Relaxed structures: Sr2IrRhN2

In Sr2IrRhN2, every Sr atom was replaced by Ca or Pb. Each began in the structure of Sr2IrRhN2, and the atoms and the lattice relaxed within its symmetry.

Sr2IrRhN2 (Pmmm), relaxed in PBEsol (our DFT code):
{"group": "Pmmm", "cell": {"a": 3.723, "b": 3.75, "c": 7.757}, "sites": [["Ir", "1h", 0.5, 0.5, 0.5], ["N", "1b", 0.5, 0, 0], ["N", "1g", 0, 0.5, 0.5], ["Rh", "1f", 0.5, 0.5, 0], ["Sr", "2q", 0, 0, 0.2485]]}

Sr2IrRhN2 (Pmmm), relaxed in LDA (VASP):
{"group": "Pmmm", "cell": {"a": 3.72, "b": 3.725, "c": 7.645}, "sites": [["Ir", "1h", 0.5, 0.5, 0.5], ["N", "1b", 0.5, 0, 0], ["N", "1g", 0, 0.5, 0.5], ["Rh", "1f", 0.5, 0.5, 0], ["Sr", "2q", 0, 0, 0.2484]]}

Sr2IrRhN2 (Pmmm), relaxed in r2SCAN+SOC (our DFT code):
{"group": "Pmmm", "cell": {"a": 3.741, "b": 3.776, "c": 7.855}, "sites": [["Ir", "1h", 0.5, 0.5, 0.5], ["N", "1b", 0.5, 0, 0], ["N", "1g", 0, 0.5, 0.5], ["Rh", "1f", 0.5, 0.5, 0], ["Sr", "2q", 0, 0, 0.2487]]}

Sr2IrRhN2 (Pmmm), relaxed in rMS-RPBEl (VASP):
{"group": "Pmmm", "cell": {"a": 3.755, "b": 3.785, "c": 8.014}, "sites": [["Ir", "1h", 0.5, 0.5, 0.5], ["N", "1b", 0.5, 0, 0], ["N", "1g", 0, 0.5, 0.5], ["Rh", "1f", 0.5, 0.5, 0], ["Sr", "2q", 0, 0, 0.2488]]}

Sr2IrRhN2 (Pmmm), relaxed in HISS (our DFT code):
{"group": "Pmmm", "cell": {"a": 3.712, "b": 3.732, "c": 7.941}, "sites": [["Ir", "1h", 0.5, 0.5, 0.5], ["N", "1b", 0.5, 0, 0], ["N", "1g", 0, 0.5, 0.5], ["Rh", "1f", 0.5, 0.5, 0], ["Sr", "2q", 0, 0, 0.248]]}

Sr2IrRhN2 (Pmmm), relaxed in HSE06 (our DFT code):
{"group": "Pmmm", "cell": {"a": 3.724, "b": 3.743, "c": 7.952}, "sites": [["Ir", "1h", 0.5, 0.5, 0.5], ["N", "1b", 0.5, 0, 0], ["N", "1g", 0, 0.5, 0.5], ["Rh", "1f", 0.5, 0.5, 0], ["Sr", "2q", 0, 0, 0.2482]]}

Sr2IrRhN2 (Pmmm), relaxed in vdW-DF (SIESTA):
{"group": "Pmmm", "cell": {"a": 3.793, "b": 3.858, "c": 7.942}, "sites": [["Ir", "1h", 0.5, 0.5, 0.5], ["N", "1b", 0.5, 0, 0], ["N", "1g", 0, 0.5, 0.5], ["Rh", "1f", 0.5, 0.5, 0], ["Sr", "2q", 0, 0, 0.2486]]}

Ca2IrRhN2 (Pmmm), relaxed in PBEsol (our DFT code):
{"group": "Pmmm", "cell": {"a": 3.714, "b": 3.74, "c": 6.795}, "sites": [["Ca", "2q", 0, 0, 0.2478], ["Ir", "1h", 0.5, 0.5, 0.5], ["N", "1b", 0.5, 0, 0], ["N", "1g", 0, 0.5, 0.5], ["Rh", "1f", 0.5, 0.5, 0]]}

Ca2IrRhN2 (Pmmm), relaxed in LDA (VASP):
{"group": "Pmmm", "cell": {"a": 3.721, "b": 3.729, "c": 6.549}, "sites": [["Ca", "2q", 0, 0, 0.2476], ["Ir", "1h", 0.5, 0.5, 0.5], ["N", "1b", 0.5, 0, 0], ["N", "1g", 0, 0.5, 0.5], ["Rh", "1f", 0.5, 0.5, 0]]}

Ca2IrRhN2 (Pmmm), relaxed in r2SCAN+SOC (our DFT code):
{"group": "Pmmm", "cell": {"a": 3.717, "b": 3.747, "c": 6.999}, "sites": [["Ca", "2q", 0, 0, 0.2484], ["Ir", "1h", 0.5, 0.5, 0.5], ["N", "1b", 0.5, 0, 0], ["N", "1g", 0, 0.5, 0.5], ["Rh", "1f", 0.5, 0.5, 0]]}

Ca2IrRhN2 (Pmmm), relaxed in rMS-RPBEl (VASP):
{"group": "Pmmm", "cell": {"a": 3.727, "b": 3.746, "c": 7.274}, "sites": [["Ca", "2q", 0, 0, 0.2487], ["Ir", "1h", 0.5, 0.5, 0.5], ["N", "1b", 0.5, 0, 0], ["N", "1g", 0, 0.5, 0.5], ["Rh", "1f", 0.5, 0.5, 0]]}

Ca2IrRhN2 (Pmmm), relaxed in HSE06 (our DFT code):
{"group": "Pmmm", "cell": {"a": 3.692, "b": 3.71, "c": 7.219}, "sites": [["Ca", "2q", 0, 0, 0.2466], ["Ir", "1h", 0.5, 0.5, 0.5], ["N", "1b", 0.5, 0, 0], ["N", "1g", 0, 0.5, 0.5], ["Rh", "1f", 0.5, 0.5, 0]]}

Ca2IrRhN2 (Pmmm), relaxed in vdW-DF (SIESTA):
{"group": "Pmmm", "cell": {"a": 3.766, "b": 3.823, "c": 7.138}, "sites": [["Ca", "2q", 0, 0, 0.2478], ["Ir", "1h", 0.5, 0.5, 0.5], ["N", "1b", 0.5, 0, 0], ["N", "1g", 0, 0.5, 0.5], ["Rh", "1f", 0.5, 0.5, 0]]}

Pb2IrRhN2 (Pmmm), unstable to distortion according to a learned potential, relaxed in PBEsol (our DFT code):
{"group": "Pmmm", "cell": {"a": 3.686, "b": 3.697, "c": 8.063}, "sites": [["Ir", "1h", 0.5, 0.5, 0.5], ["N", "1b", 0.5, 0, 0], ["N", "1g", 0, 0.5, 0.5], ["Pb", "2q", 0, 0, 0.2462], ["Rh", "1f", 0.5, 0.5, 0]]}

Pb2IrRhN2 (Pmmm), unstable to distortion according to a learned potential, relaxed in LDA (VASP):
{"group": "Pmmm", "cell": {"a": 3.676, "b": 3.687, "c": 7.933}, "sites": [["Ir", "1h", 0.5, 0.5, 0.5], ["N", "1d", 0.5, 0, 0.5], ["N", "1e", 0, 0.5, 0], ["Pb", "2q", 0, 0, 0.246], ["Rh", "1f", 0.5, 0.5, 0]]}

Pb2IrRhN2 (Pmmm), unstable to distortion according to a learned potential, relaxed in r2SCAN+SOC (our DFT code):
{"group": "Pmmm", "cell": {"a": 3.687, "b": 3.718, "c": 8.243}, "sites": [["Ir", "1h", 0.5, 0.5, 0.5], ["N", "1b", 0.5, 0, 0], ["N", "1g", 0, 0.5, 0.5], ["Pb", "2q", 0, 0, 0.2442], ["Rh", "1f", 0.5, 0.5, 0]]}

Pb2IrRhN2 (Pmmm), unstable to distortion according to a learned potential, relaxed in rMS-RPBEl (VASP):
{"group": "Pmmm", "cell": {"a": 3.707, "b": 3.715, "c": 8.232}, "sites": [["Ir", "1h", 0.5, 0.5, 0.5], ["N", "1b", 0.5, 0, 0], ["N", "1g", 0, 0.5, 0.5], ["Pb", "2q", 0, 0, 0.2466], ["Rh", "1f", 0.5, 0.5, 0]]}

Pb2IrRhN2 (Pmmm), unstable to distortion according to a learned potential, relaxed in HISS (our DFT code):
{"group": "Pmmm", "cell": {"a": 3.643, "b": 3.688, "c": 8.318}, "sites": [["Ir", "1h", 0.5, 0.5, 0.5], ["N", "1b", 0.5, 0, 0], ["N", "1g", 0, 0.5, 0.5], ["Pb", "2q", 0, 0, 0.2356], ["Rh", "1f", 0.5, 0.5, 0]]}

Pb2IrRhN2 (Pmmm), unstable to distortion according to a learned potential, relaxed in HSE06 (our DFT code):
{"group": "Pmmm", "cell": {"a": 3.665, "b": 3.701, "c": 8.29}, "sites": [["Ir", "1h", 0.5, 0.5, 0.5], ["N", "1b", 0.5, 0, 0], ["N", "1g", 0, 0.5, 0.5], ["Pb", "2q", 0, 0, 0.2379], ["Rh", "1f", 0.5, 0.5, 0]]}

Pb2IrRhN2 (Pmmm), unstable to distortion according to a learned potential, relaxed in vdW-DF (SIESTA):
{"group": "Pmmm", "cell": {"a": 3.754, "b": 3.802, "c": 8.421}, "sites": [["Ir", "1h", 0.5, 0.5, 0.5], ["N", "1b", 0.5, 0, 0], ["N", "1g", 0, 0.5, 0.5], ["Pb", "2q", 0, 0, 0.2461], ["Rh", "1f", 0.5, 0.5, 0]]}

Ca2IrRhN2 (Pmmm), held on the lattice of Sr2IrRhN2, relaxed in r2SCAN (our DFT code):
{"group": "Pmmm", "cell": {"a": 3.737, "b": 3.779, "c": 7.862}, "sites": [["Ca", "2q", 0, 0, 0.2475], ["Ir", "1h", 0.5, 0.5, 0.5], ["N", "1b", 0.5, 0, 0], ["N", "1g", 0, 0.5, 0.5], ["Rh", "1f", 0.5, 0.5, 0]]}

Ca2IrRhN2 (Pmmm), held on the lattice of Sr2IrRhN2, relaxed in PBEsol (our DFT code):
{"group": "Pmmm", "cell": {"a": 3.723, "b": 3.75, "c": 7.757}, "sites": [["Ca", "2q", 0, 0, 0.2479], ["Ir", "1h", 0.5, 0.5, 0.5], ["N", "1b", 0.5, 0, 0], ["N", "1g", 0, 0.5, 0.5], ["Rh", "1f", 0.5, 0.5, 0]]}

Ca2IrRhN2 (Pmmm), held on the lattice of Sr2IrRhN2, relaxed in LDA (VASP):
{"group": "Pmmm", "cell": {"a": 3.72, "b": 3.725, "c": 7.645}, "sites": [["Ca", "2q", 0, 0, 0.248], ["Ir", "1h", 0.5, 0.5, 0.5], ["N", "1b", 0.5, 0, 0], ["N", "1g", 0, 0.5, 0.5], ["Rh", "1f", 0.5, 0.5, 0]]}

Ca2IrRhN2 (Pmmm), held on the lattice of Sr2IrRhN2, relaxed in r2SCAN+SOC (our DFT code):
{"group": "Pmmm", "cell": {"a": 3.741, "b": 3.776, "c": 7.855}, "sites": [["Ca", "2q", 0, 0, 0.2483], ["Ir", "1h", 0.5, 0.5, 0.5], ["N", "1b", 0.5, 0, 0], ["N", "1g", 0, 0.5, 0.5], ["Rh", "1f", 0.5, 0.5, 0]]}

Ca2IrRhN2 (Pmmm), held on the lattice of Sr2IrRhN2, relaxed in rMS-RPBEl (VASP):
{"group": "Pmmm", "cell": {"a": 3.755, "b": 3.785, "c": 8.014}, "sites": [["Ca", "2q", 0, 0, 0.2482], ["Ir", "1h", 0.5, 0.5, 0.5], ["N", "1b", 0.5, 0, 0], ["N", "1g", 0, 0.5, 0.5], ["Rh", "1f", 0.5, 0.5, 0]]}

Ca2IrRhN2 (Pmmm), held on the lattice of Sr2IrRhN2, relaxed in HSE06 (our DFT code):
{"group": "Pmmm", "cell": {"a": 3.724, "b": 3.743, "c": 7.952}, "sites": [["Ca", "2q", 0, 0, 0.2473], ["Ir", "1h", 0.5, 0.5, 0.5], ["N", "1b", 0.5, 0, 0], ["N", "1g", 0, 0.5, 0.5], ["Rh", "1f", 0.5, 0.5, 0]]}

Ca2IrRhN2 (Pmmm), held on the lattice of Sr2IrRhN2, relaxed in vdW-DF (SIESTA):
{"group": "Pmmm", "cell": {"a": 3.793, "b": 3.858, "c": 7.942}, "sites": [["Ca", "2q", 0, 0, 0.2476], ["Ir", "1h", 0.5, 0.5, 0.5], ["N", "1b", 0.5, 0, 0], ["N", "1g", 0, 0.5, 0.5], ["Rh", "1f", 0.5, 0.5, 0]]}
